Relaxed structures: Mn6ZnGaC2

In Mn6ZnGaC2, every Ga atom was replaced by Al, In, Sn or Pb. Each began in the structure of Mn6ZnGaC2, and the atoms and the lattice relaxed within its symmetry.

Mn6ZnPbC2 (P4/mmm), held on the lattice of Mn6ZnGaC2, spin-polarized, relaxed in PBEsol (VASP):
{"group": "P4/mmm", "cell": {"a": 3.77, "c": 7.592}, "sites": [["C", "2h", 0.5, 0.5, 0.2515], ["Mn", "1c", 0.5, 0.5, 0], ["Mn", "1d", 0.5, 0.5, 0.5], ["Mn", "4i", 0, 0.5, 0.2629], ["Pb", "1a", 0, 0, 0], ["Zn", "1b", 0, 0, 0.5]]}
